Computed properties of TaNbCN (Amm2)

The starting structure is that of NbN (Fm-3m), with 1/2 of the N replaced by C and 1/2 of the Nb replaced by Ta in one ordered arrangement.

The geometry is from PBEsol (VASP, 520 eV cutoff) under symmetry constraints. Values from the machine-learned potential PET-OMAD-S follow a separate relaxation.

Computing times, on virtual CPUs of a shared server
Method | k-points | One run
PBEsol (VASP) | 8×7×5 | 3.3 min on 4 CPUs
r2SCAN (VASP) | 8×7×5 | 5.3 min on 6 CPUs
PET-OMAD-S | n/a | under 1 s on 1 CPU
One run is the wall time to compute the 12-atom cell from scratch, at fixed geometry with those k-points, plus any analysis of its bands, orbitals and charges, which differs between methods.

The cell relaxed into a higher symmetry, space group 38. The density of states is a broadened average over interpolated bands, and can be 20% or more from the value at the Fermi level itself. The formation energy's elemental references include diamond-cubic C.

data_TaNbCN
_symmetry_space_group_name_H-M 'Amm2'
_symmetry_Int_Tables_number 38
_cell_length_a 4.415
_cell_length_b 4.413
_cell_length_c 13.231
_cell_angle_alpha 90
_cell_angle_beta 90
_cell_angle_gamma 90
loop_
_atom_site_label
_atom_site_fract_x
_atom_site_fract_y
_atom_site_fract_z
C1 0.5 0 0.1677
C2 0.5 0 0.5
C3 0.5 0 0.8324
N1 0 0 0.0022
N2 0 0 0.3309
N3 0 0 0.6667
Nb1 0 0 0.8371
Nb2 0.5 0 0.9998
Nb3 0 0 0.4973
Ta1 0.5 0 0.6657
Ta2 0 0 0.1656
Ta3 0.5 0 0.3346

Method | Formation energy (eV/atom) | Volume per atom (Å³) | Density of states within 0.4 eV of E_F (states/eV per atom)
PBEsol | −0.919 | 10.74 | 0.41
PET-OMAD-S | −0.926 | 10.76 | n/a

It has no band gap in PBEsol, and the states at the Fermi level are mainly Nb d and Ta d.

At 0 K, PET-OMAD-S finds it unstable, with imaginary vibration at the zone centre (down to 63i cm⁻¹). In PBEsol another structure, of space group R3m, lies 30 meV/atom lower.